Relaxed structures: KLaGeSe4

In KLaGeSe4, one Se atom in 16 (site 4 of 4) was replaced by Cl or Br. All runs used one cell of 28 atoms, in which the atoms and the lattice relaxed.

KLaGeSe4 (P21), relaxed in r2SCAN:
{"group": "P2_1", "cell": {"a": 6.964, "b": 7.117, "c": 9.048, "beta": 107.57}, "sites": [["Ge", "2a", 0.2806, 0.9783, 0.1827], ["K", "2a", 0.244, 0.5034, 0.4377], ["La", "2a", 0.2682, 0.5111, 0.9455], ["Se", "2a", 0.0818, 0.9268, 0.9237], ["Se", "2a", 0.0831, 0.9739, 0.349], ["Se", "2a", 0.4742, 0.2381, 0.7667], ["Se", "2a", 0.4827, 0.2503, 0.2179]]}

KLaGeSe4 (P21), relaxed in PBEsol:
{"group": "P2_1", "cell": {"a": 6.847, "b": 6.999, "c": 9.008, "beta": 108.02}, "sites": [["Ge", "2a", 0.2833, 0.9786, 0.1819], ["K", "2a", 0.2484, 0.505, 0.4385], ["La", "2a", 0.2683, 0.5102, 0.9457], ["Se", "2a", 0.0795, 0.9239, 0.9206], ["Se", "2a", 0.0853, 0.9746, 0.3506], ["Se", "2a", 0.4655, 0.2338, 0.7668], ["Se", "2a", 0.4896, 0.2558, 0.219]]}

Cl substituting for Se (site 4 of 4) in KLaGeSe4 (P21), 1 in 16, relaxed in r2SCAN:
28
Lattice="4.2199 0.0423 8.5956 -6.955 7.0908 0.0057 -7.0629 -7.1963 -0.013" pbc="T T T"
La -9.117 -3.604 0.459
La -8.993 3.605 0.477
Se -0.723 -0.542 0.63
Se -7.727 -0.673 0.692
Ge -5.701 -3.839 1.527
Ge -5.544 3.427 1.581
Se -11.268 -1.838 1.843
Cl -3.933 -1.629 1.787
Se -10.927 1.634 1.972
Se -4.024 1.683 2.043
Se -7.546 -3.934 3.007
Se -7.377 3.432 3.029
K 0.485 0.019 3.759
K -6.542 0.095 3.784
K -3.362 -3.584 4.796
K -3.278 3.586 4.843
Se -9.434 -0.298 5.554
Se -2.373 -0.225 5.635
Se -5.798 -1.877 6.574
Se 1.174 -1.845 6.615
Se 1.413 1.782 6.719
Se -5.502 1.756 6.757
Ge 2.77 -0.133 7.018
Ge -4.206 -0.198 7.065
Se -2.155 -4.204 7.855
Se -2.011 3.018 7.955
La -7.758 0.075 8.098
La -0.731 0.102 8.162

Cl substituting for Se (site 4 of 4) in KLaGeSe4 (P21), 1 in 16, relaxed in PBEsol:
28
Lattice="4.09 0.0297 8.5174 -6.8426 6.9726 0.0458 -6.9218 -7.0501 0.0344" pbc="T T T"
La -8.945 -3.514 0.528
La -8.832 3.534 0.521
Se -0.709 -0.562 0.667
Se -7.589 -0.652 0.754
Ge -5.535 -3.756 1.532
Ge -5.429 3.38 1.606
Cl -3.895 -1.604 1.79
Se -11.013 -1.727 1.926
Se -10.683 1.557 2.021
Se -3.907 1.614 2.054
Se -7.346 -3.714 3.055
Se -7.26 3.39 3.068
K 0.484 0.056 3.743
K -6.448 0.102 3.807
K -3.351 -3.524 4.793
K -3.268 3.517 4.824
Se -9.32 -0.273 5.568
Se -2.381 -0.214 5.593
Se -5.789 -1.879 6.577
Se 1.051 -1.854 6.57
Se -5.506 1.77 6.728
Se 1.296 1.787 6.67
Ge -4.201 -0.181 7.047
Ge 2.65 -0.136 6.976
Se -2.175 -4.149 7.806
Se -2.031 2.95 7.894
La -7.671 0.054 8.093
La -0.776 0.088 8.112

Br substituting for Se (site 4 of 4) in KLaGeSe4 (P21), 1 in 16, relaxed in r2SCAN:
28
Lattice="4.2314 0.0383 8.6136 -6.9632 7.153 -0.0021 -7.0419 -7.2293 -0.0292" pbc="T T T"
La -9.088 -3.586 0.43
La -8.986 3.614 0.457
Se -0.718 -0.582 0.629
Se -7.721 -0.651 0.664
Ge -5.654 -3.877 1.471
Ge -5.541 3.483 1.564
Se -11.249 -1.813 1.809
Se -10.919 1.629 1.93
Br -3.955 -1.596 2.015
Se -4.013 1.745 2.028
Se -7.493 -3.927 2.959
Se -7.376 3.466 3.008
K 0.502 0.034 3.761
K -6.553 0.133 3.778
K -3.343 -3.632 4.799
K -3.266 3.626 4.833
Se -9.436 -0.304 5.541
Se -2.342 -0.185 5.641
Se -5.767 -1.869 6.558
Se 1.153 -1.853 6.671
Se -5.489 1.776 6.743
Se 1.437 1.788 6.739
Ge 2.77 -0.15 7.048
Ge -4.188 -0.177 7.052
Se -2.143 -4.271 7.833
Se -1.999 3.055 7.953
La -7.742 0.079 8.079
La -0.728 0.151 8.171

Br substituting for Se (site 4 of 4) in KLaGeSe4 (P21), 1 in 16, relaxed in PBEsol:
28
Lattice="4.0981 0.0078 8.5288 -6.8645 7.0345 0.0324 -6.903 -7.0716 0.0368" pbc="T T T"
La -8.919 -3.484 0.514
La -8.836 3.549 0.494
Se -7.593 -0.609 0.73
Se -0.694 -0.6 0.665
Ge -5.509 -3.805 1.559
Ge -5.437 3.437 1.572
Se -10.998 -1.692 1.898
Br -3.918 -1.566 1.975
Se -10.682 1.561 2.005
Se -3.914 1.672 2.028
Se -7.346 -3.757 3.044
Se -7.268 3.444 3.038
K 0.494 0.035 3.746
K -6.472 0.148 3.801
K -3.306 -3.583 4.823
K -3.292 3.565 4.805
Se -9.332 -0.26 5.566
Se -2.373 -0.204 5.585
Se -5.779 -1.885 6.565
Se 1.037 -1.873 6.615
Se -5.509 1.777 6.708
Se 1.322 1.782 6.683
Ge -4.201 -0.178 7.029
Ge 2.651 -0.162 7
Se -2.135 -4.183 7.835
Se -2.038 2.969 7.871
La -7.666 0.058 8.084
La -0.785 0.121 8.1
